Relaxed structures: Cs3Rb2CuSb2

One point defect at a time was put into Cs3Rb2CuSb2: Sb vacancy; Cs vacancy (next to 2 Cs, 6 Rb and 6 Sb); Cs vacancy (next to 4 Cs, 3 Cu, 4 Rb and 3 Sb). The perfect cell has 32 atoms. Its lattice was held, and the atoms relaxed.

Cs3Rb2CuSb2 (R-3m), relaxed in r2SCAN:
{"group": "R-3m", "cell": {"a": 6.352, "c": 29.016}, "sites": [["Cs", "3a", 0, 0, 0], ["Cs", "6c", 0, 0, 0.1411], ["Cu", "3b", 0, 0, 0.5], ["Rb", "6c", 0, 0, 0.2845], ["Sb", "6c", 0, 0, 0.4139]]}

A neutral Sb vacancy in Cs3Rb2CuSb2 (R-3m), 32-atom cell, spin-polarized, relaxed in r2SCAN:
{"group": "R3m", "cell": {"a": 12.705, "c": 29.016}, "sites": [["Cs", "3a", 0, 0, 0.3625], ["Cs", "3a", 0, 0, 0.5052], ["Cs", "3a", 0, 0, 0.6415], ["Cs", "9b", 0.1671, 0.3343, 0.6914], ["Cs", "9b", 0.1672, 0.3344, 0.9759], ["Cs", "9b", 0.1784, 0.3569, 0.8285], ["Cu", "3a", 0, 0, 0.0042], ["Cu", "9b", 0.0014, 0.5007, 0.9994], ["Rb", "3a", 0, 0, 0.2247], ["Rb", "3a", 0, 0, 0.7769], ["Rb", "9b", 0.1699, 0.3399, 0.1181], ["Rb", "9b", 0.1748, 0.3497, 0.5478], ["Sb", "3a", 0, 0, 0.0921], ["Sb", "9b", 0.0015, 0.5008, 0.0854], ["Sb", "9b", 0.1688, 0.3376, 0.2467]]}

A neutral Sb vacancy in Cs3Rb2CuSb2 (R-3m), 32-atom cell, spin-polarized, relaxed in PBEsol:
{"group": "R3m", "cell": {"a": 12.489, "c": 28.66}, "sites": [["Cs", "3a", 0, 0, 0.3648], ["Cs", "3a", 0, 0, 0.5065], ["Cs", "3a", 0, 0, 0.6417], ["Cs", "9b", 0.1669, 0.3337, 0.6918], ["Cs", "9b", 0.1679, 0.3357, 0.9753], ["Cs", "9b", 0.1799, 0.3598, 0.8276], ["Cu", "3a", 0, 0, 0.001], ["Cu", "9b", 0.002, 0.501, 0.9994], ["Rb", "3a", 0, 0, 0.2255], ["Rb", "3a", 0, 0, 0.7795], ["Rb", "9b", 0.1704, 0.3408, 0.1174], ["Rb", "9b", 0.1749, 0.3497, 0.5488], ["Sb", "3a", 0, 0, 0.0898], ["Sb", "9b", 0.1668, 0.3335, 0.4195], ["Sb", "9b", 0.169, 0.3379, 0.2461]]}

A neutral Cs vacancy (next to 2 Cs, 6 Rb and 6 Sb) in Cs3Rb2CuSb2 (R-3m), 32-atom cell, relaxed in r2SCAN:
{"group": "R-3m", "cell": {"a": 12.705, "c": 29.016}, "sites": [["Cs", "6c", 0, 0, 0.132], ["Cs", "9e", 0, 0.5, 0], ["Cs", "18h", 0.0008, 0.5004, 0.8581], ["Cu", "3b", 0, 0, 0.5], ["Cu", "9d", 0, 0.5, 0.5], ["Rb", "6c", 0, 0, 0.285], ["Rb", "18h", 0.0225, 0.5113, 0.7118], ["Sb", "6c", 0, 0, 0.414], ["Sb", "18h", 0.0094, 0.5047, 0.4148]]}

A neutral Cs vacancy (next to 2 Cs, 6 Rb and 6 Sb) in Cs3Rb2CuSb2 (R-3m), 32-atom cell, relaxed in PBEsol:
{"group": "R-3m", "cell": {"a": 12.489, "c": 28.66}, "sites": [["Cs", "6c", 0, 0, 0.1312], ["Cs", "9e", 0, 0.5, 0], ["Cs", "18h", 0.0005, 0.5002, 0.8593], ["Cu", "3b", 0, 0, 0.5], ["Cu", "9d", 0, 0.5, 0.5], ["Rb", "6c", 0, 0, 0.2845], ["Rb", "18h", 0.0225, 0.5112, 0.7122], ["Sb", "6c", 0, 0, 0.4133], ["Sb", "18h", 0.0095, 0.5048, 0.4142]]}

A neutral Cs vacancy (next to 4 Cs, 3 Cu, 4 Rb and 3 Sb) in Cs3Rb2CuSb2 (R-3m), 32-atom cell, spin-polarized, relaxed in r2SCAN:
{"group": "R3m", "cell": {"a": 12.705, "c": 29.016}, "sites": [["Cs", "3a", 0, 0, 0.0295], ["Cs", "3a", 0, 0, 0.8652], ["Cs", "9b", 0.0074, 0.5037, 0.1448], ["Cs", "9b", 0.0487, 0.5244, 0.8474], ["Cs", "9b", 0.1709, 0.3417, 0.3284], ["Cu", "3a", 0, 0, 0.4988], ["Cu", "9b", 0.0109, 0.5055, 0.5009], ["Rb", "3a", 0, 0, 0.2826], ["Rb", "3a", 0, 0, 0.7194], ["Rb", "9b", 0.1699, 0.3399, 0.0471], ["Rb", "9b", 0.1701, 0.3402, 0.6181], ["Sb", "3a", 0, 0, 0.4127], ["Sb", "3a", 0, 0, 0.5842], ["Sb", "9b", 0.0007, 0.5004, 0.587], ["Sb", "9b", 0.0041, 0.502, 0.4152]]}

A neutral Cs vacancy (next to 4 Cs, 3 Cu, 4 Rb and 3 Sb) in Cs3Rb2CuSb2 (R-3m), 32-atom cell, spin-polarized, relaxed in PBEsol (doubtful):
{"group": "R3m", "cell": {"a": 12.489, "c": 28.66}, "sites": [["Cs", "3a", 0, 0, 0.034], ["Cs", "3a", 0, 0, 0.8685], ["Cs", "9b", 0.0057, 0.5028, 0.1424], ["Cs", "9b", 0.0495, 0.5247, 0.8481], ["Cs", "9b", 0.1724, 0.3448, 0.3273], ["Cu", "3a", 0, 0, 0.5001], ["Cu", "9b", 0.0119, 0.5059, 0.5006], ["Rb", "3a", 0, 0, 0.2838], ["Rb", "3a", 0, 0, 0.7213], ["Rb", "9b", 0.1709, 0.3419, 0.0468], ["Rb", "9b", 0.1713, 0.3426, 0.6175], ["Sb", "3a", 0, 0, 0.4133], ["Sb", "3a", 0, 0, 0.5861], ["Sb", "9b", 0.0035, 0.5017, 0.4142], ["Sb", "9b", 0.1672, 0.3344, 0.9206]]}
